Relaxed structures: Bi2Sb2SeTe5

Sheets with different numbers of (001) layers were taken from layered Bi2Sb2SeTe5, stacked as in the bulk. Indices refer to the conventional cell of the ordered crystal (P2/m). Each sheet stands free in vacuum, and its atoms and in-plane lattice relaxed.

A sheet of Bi2Sb2SeTe5 (P2/m), 1 layer, relaxed in PBE+D3(BJ) (VASP):
10
Lattice="7.3794 0 0 0 4.2528 0 0 0 20.5077" pbc="T T F"
Te 2.564 0 6.487
Te 6.066 2.126 6.689
Bi 1.303 2.126 8.266
Sb 4.854 0 8.407
Te 0 0 10.254
Se 3.69 2.126 10.254
Sb 2.525 0 12.101
Bi 6.076 2.126 12.241
Te 1.314 2.126 13.819
Te 4.815 0 14.021

A sheet of Bi2Sb2SeTe5 (P2/m), 2 layers, relaxed in PBE+D3(BJ) (VASP):
20
Lattice="7.3929 0 0 0 4.2681 0 0 0 30.55" pbc="T T F"
Te 2.608 0 6.517
Te 6.114 2.134 6.72
Bi 1.348 2.134 8.29
Sb 4.903 0 8.426
Te 0.043 0 10.274
Se 3.732 2.134 10.268
Sb 2.572 0 12.102
Bi 6.129 2.134 12.25
Te 1.354 2.134 13.819
Te 4.878 0 14.042
Te 0.124 0 16.508
Te 3.648 2.134 16.731
Bi 6.265 2.134 18.3
Sb 2.429 0 18.448
Te 4.959 0 20.276
Se 1.269 2.134 20.282
Sb 0.099 0 22.124
Bi 3.654 2.134 22.26
Te 6.281 2.134 23.83
Te 2.393 0 24.033
